Relaxed structures: SnGe2Si3N8

Biaxial strain was applied to SnGe2Si3N8 in the (001) plane. Positive strain is tensile. Indices refer to the conventional cell of the ordered crystal (C2). On the tetragonal axes of the simpler crystal in which Si and Ge aren't told apart, (001) is of the type {110}. The atoms and the rest of the lattice relaxed, so that the only stress is the imposed one.

SnGe2Si3N8 (C2), relaxed in PBE (GPAW):
{"group": "C2", "cell": {"a": 9.571, "b": 6.866, "c": 6.706, "beta": 133.98}, "sites": [["Ge", "4c", 0.112, 0.7555, 0.3638], ["N", "4c", 0.0422, 0.9847, 0.8237], ["N", "4c", 0.0423, 0.5358, 0.7763], ["N", "4c", 0.2147, 0.2811, 0.2401], ["N", "4c", 0.2392, 0.1995, 0.7096], ["Si", "2a", 0, 0.1326, 0], ["Si", "4c", 0.2445, 0.4967, 0.1224], ["Sn", "2b", 0, 0.3606, 0.5]]}

SnGe2Si3N8 (C2), -0.8% biaxial strain in the (001) plane, relaxed in r2SCAN (VASP):
{"group": "C2", "cell": {"a": 9.403, "b": 6.734, "c": 6.628, "beta": 133.56}, "sites": [["Ge", "4c", 0.1119, 0.7557, 0.3649], ["N", "4c", 0.0414, 0.9855, 0.8212], ["N", "4c", 0.0432, 0.5361, 0.7776], ["N", "4c", 0.215, 0.28, 0.2409], ["N", "4c", 0.2416, 0.2002, 0.7117], ["Si", "2a", 0, 0.1321, 0], ["Si", "4c", 0.2434, 0.4967, 0.1213], ["Sn", "2b", 0, 0.3596, 0.5]]}

SnGe2Si3N8 (C2), -0.8% biaxial strain in the (001) plane, relaxed in PBE (GPAW):
{"group": "C2", "cell": {"a": 9.496, "b": 6.81, "c": 6.691, "beta": 133.55}, "sites": [["Ge", "4c", 0.1119, 0.7558, 0.3652], ["N", "4c", 0.0413, 0.986, 0.8213], ["N", "4c", 0.0425, 0.5348, 0.7765], ["N", "4c", 0.215, 0.2802, 0.2403], ["N", "4c", 0.2411, 0.2008, 0.7125], ["Si", "2a", 0, 0.1325, 0], ["Si", "4c", 0.2435, 0.4966, 0.1208], ["Sn", "2b", 0, 0.3591, 0.5]]}

SnGe2Si3N8 (C2), -1.6% biaxial strain in the (001) plane, relaxed in r2SCAN (VASP):
{"group": "C2", "cell": {"a": 9.327, "b": 6.68, "c": 6.61, "beta": 133.1}, "sites": [["Ge", "4c", 0.1116, 0.756, 0.3664], ["N", "4c", 0.0406, 0.9868, 0.8188], ["N", "4c", 0.0435, 0.5351, 0.7777], ["N", "4c", 0.215, 0.2792, 0.2409], ["N", "4c", 0.2437, 0.2016, 0.7148], ["Si", "2a", 0, 0.1318, 0], ["Si", "4c", 0.2422, 0.4968, 0.1196], ["Sn", "2b", 0, 0.3575, 0.5]]}

SnGe2Si3N8 (C2), -1.6% biaxial strain in the (001) plane, relaxed in PBE (GPAW):
{"group": "C2", "cell": {"a": 9.42, "b": 6.755, "c": 6.671, "beta": 133.06}, "sites": [["Ge", "4c", 0.1116, 0.7561, 0.3668], ["N", "4c", 0.0404, 0.9874, 0.8185], ["N", "4c", 0.0428, 0.5337, 0.7764], ["N", "4c", 0.215, 0.2793, 0.2401], ["N", "4c", 0.2434, 0.2024, 0.7159], ["Si", "2a", 0, 0.1322, 0], ["Si", "4c", 0.2422, 0.4967, 0.119], ["Sn", "2b", 0, 0.3567, 0.5]]}

SnGe2Si3N8 (C2), -2.4% biaxial strain in the (001) plane, relaxed in r2SCAN (VASP):
{"group": "C2", "cell": {"a": 9.251, "b": 6.625, "c": 6.589, "beta": 132.61}, "sites": [["Ge", "4c", 0.1111, 0.7562, 0.3681], ["N", "4c", 0.0398, 0.9882, 0.8161], ["N", "4c", 0.0437, 0.5341, 0.7774], ["N", "4c", 0.215, 0.2783, 0.2408], ["N", "4c", 0.2463, 0.2032, 0.7183], ["Si", "2a", 0, 0.1315, 0], ["Si", "4c", 0.2408, 0.4969, 0.1177], ["Sn", "2b", 0, 0.3546, 0.5]]}

SnGe2Si3N8 (C2), -2.4% biaxial strain in the (001) plane, relaxed in PBE (GPAW):
{"group": "C2", "cell": {"a": 9.343, "b": 6.7, "c": 6.65, "beta": 132.58}, "sites": [["Ge", "4c", 0.1112, 0.7563, 0.3684], ["N", "4c", 0.0395, 0.989, 0.8156], ["N", "4c", 0.0429, 0.5325, 0.776], ["N", "4c", 0.2151, 0.2783, 0.24], ["N", "4c", 0.246, 0.2041, 0.7197], ["Si", "2a", 0, 0.132, 0], ["Si", "4c", 0.2408, 0.4968, 0.117], ["Sn", "2b", 0, 0.3538, 0.5]]}

SnGe2Si3N8 (C2), -2.4% biaxial strain in the (001) plane, other dimensions held, relaxed in r2SCAN (VASP):
{"group": "C2", "cell": {"a": 9.251, "b": 6.625, "c": 6.569, "beta": 133.29}, "sites": [["Ge", "4c", 0.111, 0.7562, 0.3666], ["N", "4c", 0.039, 0.989, 0.8153], ["N", "4c", 0.0414, 0.5329, 0.7766], ["N", "4c", 0.2169, 0.2777, 0.2416], ["N", "4c", 0.2472, 0.2037, 0.7201], ["Si", "2a", 0, 0.1317, 0], ["Si", "4c", 0.242, 0.4966, 0.1196], ["Sn", "2b", 0, 0.356, 0.5]]}

SnGe2Si3N8 (C2), -2.4% biaxial strain in the (001) plane, other dimensions held, relaxed in PBE (GPAW):
{"group": "C2", "cell": {"a": 9.343, "b": 6.7, "c": 6.631, "beta": 133.3}, "sites": [["Ge", "4c", 0.111, 0.7563, 0.3668], ["N", "4c", 0.0385, 0.99, 0.8145], ["N", "4c", 0.0402, 0.531, 0.7752], ["N", "4c", 0.2173, 0.2775, 0.2409], ["N", "4c", 0.2472, 0.2049, 0.7222], ["Si", "2a", 0, 0.1321, 0], ["Si", "4c", 0.242, 0.4965, 0.119], ["Sn", "2b", 0, 0.3553, 0.5]]}
